Relaxed structures: UCo5Si3

Biaxial strain was applied to UCo5Si3 in the (001) plane. Positive strain is tensile. Indices refer to the conventional cell of the ordered crystal (P4/mmm). The atoms and the rest of the lattice relaxed, so that the only stress is the imposed one.

UCo5Si3 (P4/mmm), spin-polarized, relaxed in PBEsol (our DFT code) (doubtful):
{"group": "P4/mmm", "cell": {"a": 3.777, "c": 7.737}, "sites": [["Co", "1d", 0.5, 0.5, 0.5], ["Co", "4i", 0, 0.5, 0.3106], ["Si", "1b", 0, 0, 0.5], ["Si", "2h", 0.5, 0.5, 0.154], ["U", "1a", 0, 0, 0]]}

UCo5Si3 (P4/mmm), spin-polarized, relaxed in r2SCAN (VASP) (doubtful):
{"group": "P4/mmm", "cell": {"a": 3.959, "c": 7.436}, "sites": [["Co", "1d", 0.5, 0.5, 0.5], ["Co", "4i", 0, 0.5, 0.3165], ["Si", "1b", 0, 0, 0.5], ["Si", "2h", 0.5, 0.5, 0.16], ["U", "1a", 0, 0, 0]]}

UCo5Si3 (P4/mmm), +0.75% biaxial strain in the (001) plane, spin-polarized, relaxed in PBEsol (our DFT code) (doubtful):
{"group": "P4/mmm", "cell": {"a": 3.876, "c": 7.48}, "sites": [["Co", "1d", 0.5, 0.5, 0.5], ["Co", "4i", 0, 0.5, 0.3163], ["Si", "1b", 0, 0, 0.5], ["Si", "2h", 0.5, 0.5, 0.1578], ["U", "1a", 0, 0, 0]]}

UCo5Si3 (P4/mmm), +1.5% biaxial strain in the (001) plane, spin-polarized, relaxed in PBEsol (VASP):
{"group": "P4/mmm", "cell": {"a": 3.907, "c": 7.403}, "sites": [["Co", "1d", 0.5, 0.5, 0.5], ["Co", "4i", 0, 0.5, 0.3162], ["Si", "1b", 0, 0, 0.5], ["Si", "2h", 0.5, 0.5, 0.1587], ["U", "1a", 0, 0, 0]]}

UCo5Si3 (P4/mmm), +1.5% biaxial strain in the (001) plane, spin-polarized, relaxed in r2SCAN (VASP) (doubtful):
{"group": "P4/mmm", "cell": {"a": 4.019, "c": 7.353}, "sites": [["Co", "1d", 0.5, 0.5, 0.5], ["Co", "4i", 0, 0.5, 0.3167], ["Si", "1b", 0, 0, 0.5], ["Si", "2h", 0.5, 0.5, 0.1619], ["U", "1a", 0, 0, 0]]}

UCo5Si3 (P4/mmm), +2.25% biaxial strain in the (001) plane, spin-polarized, relaxed in PBEsol (VASP):
{"group": "P4/mmm", "cell": {"a": 3.936, "c": 7.345}, "sites": [["Co", "1d", 0.5, 0.5, 0.5], ["Co", "4i", 0, 0.5, 0.3162], ["Si", "1b", 0, 0, 0.5], ["Si", "2h", 0.5, 0.5, 0.1596], ["U", "1a", 0, 0, 0]]}

UCo5Si3 (P4/mmm), +2.25% biaxial strain in the (001) plane, spin-polarized, relaxed in r2SCAN (VASP) (doubtful):
{"group": "P4/mmm", "cell": {"a": 4.048, "c": 7.314}, "sites": [["Co", "1d", 0.5, 0.5, 0.5], ["Co", "4i", 0, 0.5, 0.3168], ["Si", "1b", 0, 0, 0.5], ["Si", "2h", 0.5, 0.5, 0.1628], ["U", "1a", 0, 0, 0]]}

UCo5Si3 (P4/mmm), +2.25% biaxial strain in the (001) plane, other dimensions held, spin-polarized, relaxed in PBEsol (VASP) (doubtful):
{"group": "P4/mmm", "cell": {"a": 3.936, "c": 7.487}, "sites": [["Co", "1d", 0.5, 0.5, 0.5], ["Co", "4i", 0, 0.5, 0.3172], ["Si", "1b", 0, 0, 0.5], ["Si", "2h", 0.5, 0.5, 0.1596], ["U", "1a", 0, 0, 0]]}

UCo5Si3 (P4/mmm), +2.25% biaxial strain in the (001) plane, other dimensions held, spin-polarized, relaxed in r2SCAN (VASP) (doubtful):
{"group": "P4/mmm", "cell": {"a": 4.048, "c": 7.436}, "sites": [["Co", "1d", 0.5, 0.5, 0.5], ["Co", "4i", 0, 0.5, 0.3174], ["Si", "1b", 0, 0, 0.5], ["Si", "2h", 0.5, 0.5, 0.163], ["U", "1a", 0, 0, 0]]}
